Relaxed structures: Rb2PdHg2Cl8

In Rb2PdHg2Cl8, every Rb atom was replaced by K or Cs. Each began in the structure of Rb2PdHg2Cl8, and the atoms and the lattice relaxed within its symmetry.

Rb2PdHg2Cl8 (C2/m), relaxed in HSE06 (VASP):
{"group": "C2/m", "cell": {"a": 11.66, "b": 7.028, "c": 10.219, "beta": 108.89}, "sites": [["Cl", "4i", 0.0781, 0, 0.6882], ["Cl", "4i", 0.1582, 0.5, 0.5102], ["Cl", "8j", 0.1278, 0.2312, 0.1295], ["Hg", "4i", 0.1324, 0, 0.3916], ["Pd", "2a", 0, 0, 0], ["Rb", "4i", 0.1061, 0.5, 0.8378]]}

Rb2PdHg2Cl8 (C2/m), relaxed in PBEsol (VASP):
{"group": "C2/m", "cell": {"a": 11.428, "b": 6.749, "c": 9.803, "beta": 109.09}, "sites": [["Cl", "4i", 0.0846, 0, 0.6902], ["Cl", "4i", 0.1522, 0.5, 0.4996], ["Cl", "8j", 0.1296, 0.2377, 0.1356], ["Hg", "4i", 0.1322, 0, 0.3985], ["Pd", "2a", 0, 0, 0], ["Rb", "4i", 0.1064, 0.5, 0.8314]]}

Rb2PdHg2Cl8 (C2/m), relaxed in r2SCAN (VASP):
{"group": "C2/m", "cell": {"a": 11.551, "b": 6.822, "c": 9.878, "beta": 109.41}, "sites": [["Cl", "4i", 0.0826, 0, 0.6917], ["Cl", "4i", 0.1525, 0.5, 0.4985], ["Cl", "8j", 0.1317, 0.2378, 0.1344], ["Hg", "4i", 0.133, 0, 0.3985], ["Pd", "2a", 0, 0, 0], ["Rb", "4i", 0.104, 0.5, 0.8305]]}

Rb2PdHg2Cl8 (C2/m), relaxed in WC (SIESTA) (doubtful: it relaxed to a cell whose proportions differ from the given one's by over 8%):
{"group": "C2/m", "cell": {"a": 11.505, "b": 6.472, "c": 9.287, "beta": 108.84}, "sites": [["Cl", "4i", 0.0927, 0, 0.6901], ["Cl", "4i", 0.147, 0.5, 0.4916], ["Cl", "8j", 0.1289, 0.2448, 0.1481], ["Hg", "4i", 0.1314, 0, 0.409], ["Pd", "2a", 0, 0, 0], ["Rb", "4i", 0.1101, 0.5, 0.8257]]}

K2PdHg2Cl8 (C2/m), relaxed in HSE06 (VASP):
{"group": "C2/m", "cell": {"a": 11.355, "b": 6.916, "c": 10.122, "beta": 106.38}, "sites": [["Cl", "4i", 0.0818, 0, 0.6864], ["Cl", "4i", 0.157, 0.5, 0.5217], ["Cl", "8j", 0.1286, 0.2352, 0.1244], ["Hg", "4i", 0.1312, 0, 0.3907], ["K", "4i", 0.111, 0.5, 0.8475], ["Pd", "2a", 0, 0, 0]]}

K2PdHg2Cl8 (C2/m), relaxed in PBEsol (VASP):
{"group": "C2/m", "cell": {"a": 11.154, "b": 6.66, "c": 9.654, "beta": 107.54}, "sites": [["Cl", "4i", 0.0867, 0, 0.6913], ["Cl", "4i", 0.148, 0.5, 0.5042], ["Cl", "8j", 0.1326, 0.2409, 0.1316], ["Hg", "4i", 0.1332, 0, 0.3991], ["K", "4i", 0.106, 0.5, 0.8359], ["Pd", "2a", 0, 0, 0]]}

K2PdHg2Cl8 (C2/m), relaxed in r2SCAN (VASP):
{"group": "C2/m", "cell": {"a": 11.272, "b": 6.728, "c": 9.71, "beta": 107.8}, "sites": [["Cl", "4i", 0.0848, 0, 0.6928], ["Cl", "4i", 0.1486, 0.5, 0.5026], ["Cl", "8j", 0.1347, 0.2411, 0.1301], ["Hg", "4i", 0.1338, 0, 0.399], ["K", "4i", 0.1037, 0.5, 0.8351], ["Pd", "2a", 0, 0, 0]]}

K2PdHg2Cl8 (C2/m), relaxed in WC (SIESTA) (doubtful: it relaxed to a cell whose proportions differ from the given one's by over 8%):
{"group": "C2/m", "cell": {"a": 11.271, "b": 6.417, "c": 9.109, "beta": 107.43}, "sites": [["Cl", "4i", 0.0937, 0, 0.6929], ["Cl", "4i", 0.143, 0.5, 0.4948], ["Cl", "8j", 0.1335, 0.2467, 0.1425], ["Hg", "4i", 0.1329, 0, 0.4079], ["K", "4i", 0.1047, 0.5, 0.824], ["Pd", "2a", 0, 0, 0]]}

Cs2PdHg2Cl8 (C2/m), relaxed in HSE06 (VASP):
{"group": "C2/m", "cell": {"a": 12.192, "b": 7.211, "c": 10.463, "beta": 111.22}, "sites": [["Cl", "4i", 0.0718, 0, 0.6894], ["Cl", "4i", 0.1645, 0.5, 0.5065], ["Cl", "8j", 0.1239, 0.2251, 0.1332], ["Cs", "4i", 0.1059, 0.5, 0.8328], ["Hg", "4i", 0.1322, 0, 0.3877], ["Pd", "2a", 0, 0, 0]]}

Cs2PdHg2Cl8 (C2/m), relaxed in PBEsol (VASP):
{"group": "C2/m", "cell": {"a": 11.913, "b": 6.891, "c": 10.001, "beta": 110.93}, "sites": [["Cl", "4i", 0.0807, 0, 0.6892], ["Cl", "4i", 0.1615, 0.5, 0.4949], ["Cl", "8j", 0.1244, 0.2331, 0.1398], ["Cs", "4i", 0.1094, 0.5, 0.8287], ["Hg", "4i", 0.1296, 0, 0.3959], ["Pd", "2a", 0, 0, 0]]}

Cs2PdHg2Cl8 (C2/m), relaxed in r2SCAN (VASP):
{"group": "C2/m", "cell": {"a": 12.066, "b": 6.981, "c": 10.124, "beta": 111.57}, "sites": [["Cl", "4i", 0.079, 0, 0.6904], ["Cl", "4i", 0.1615, 0.5, 0.4946], ["Cl", "8j", 0.1256, 0.2329, 0.14], ["Cs", "4i", 0.1084, 0.5, 0.8291], ["Hg", "4i", 0.1303, 0, 0.3965], ["Pd", "2a", 0, 0, 0]]}

Cs2PdHg2Cl8 (C2/m), relaxed in WC (SIESTA):
{"group": "C2/m", "cell": {"a": 11.87, "b": 6.562, "c": 9.459, "beta": 110.47}, "sites": [["Cl", "4i", 0.0921, 0, 0.6867], ["Cl", "4i", 0.1547, 0.5, 0.4876], ["Cl", "8j", 0.123, 0.242, 0.1538], ["Cs", "4i", 0.1165, 0.5, 0.828], ["Hg", "4i", 0.128, 0, 0.4095], ["Pd", "2a", 0, 0, 0]]}

Cs2PdHg2Cl8 (C2/m), held on the lattice of Rb2PdHg2Cl8, relaxed in HSE06 (VASP):
{"group": "C2/m", "cell": {"a": 11.657, "b": 7.026, "c": 10.224, "beta": 108.83}, "sites": [["Cl", "4i", 0.0805, 0, 0.6867], ["Cl", "4i", 0.1605, 0.5, 0.5011], ["Cl", "8j", 0.1252, 0.2296, 0.1338], ["Cs", "4i", 0.1055, 0.5, 0.8283], ["Hg", "4i", 0.1305, 0, 0.3939], ["Pd", "2a", 0, 0, 0]]}

Cs2PdHg2Cl8 (C2/m), held on the lattice of Rb2PdHg2Cl8, relaxed in PBEsol (VASP):
{"group": "C2/m", "cell": {"a": 11.425, "b": 6.749, "c": 9.802, "beta": 109.08}, "sites": [["Cl", "4i", 0.0871, 0, 0.6893], ["Cl", "4i", 0.1544, 0.5, 0.4915], ["Cl", "8j", 0.1269, 0.2367, 0.1398], ["Cs", "4i", 0.1082, 0.5, 0.8261], ["Hg", "4i", 0.1303, 0, 0.3998], ["Pd", "2a", 0, 0, 0]]}

Cs2PdHg2Cl8 (C2/m), held on the lattice of Rb2PdHg2Cl8, relaxed in r2SCAN (VASP):
{"group": "C2/m", "cell": {"a": 11.551, "b": 6.822, "c": 9.879, "beta": 109.43}, "sites": [["Cl", "4i", 0.086, 0, 0.6904], ["Cl", "4i", 0.1555, 0.5, 0.4912], ["Cl", "8j", 0.1281, 0.2368, 0.1396], ["Cs", "4i", 0.1073, 0.5, 0.826], ["Hg", "4i", 0.1302, 0, 0.3999], ["Pd", "2a", 0, 0, 0]]}

Cs2PdHg2Cl8 (C2/m), held on the lattice of Rb2PdHg2Cl8, relaxed in WC (SIESTA) (doubtful: it relaxed to a cell whose proportions differ from the given one's by over 8%):
{"group": "C2/m", "cell": {"a": 11.505, "b": 6.47, "c": 9.28, "beta": 108.84}, "sites": [["Cl", "4i", 0.0948, 0, 0.6892], ["Cl", "4i", 0.1473, 0.5, 0.4849], ["Cl", "8j", 0.1253, 0.244, 0.1534], ["Cs", "4i", 0.1166, 0.5, 0.8291], ["Hg", "4i", 0.1307, 0, 0.4115], ["Pd", "2a", 0, 0, 0]]}
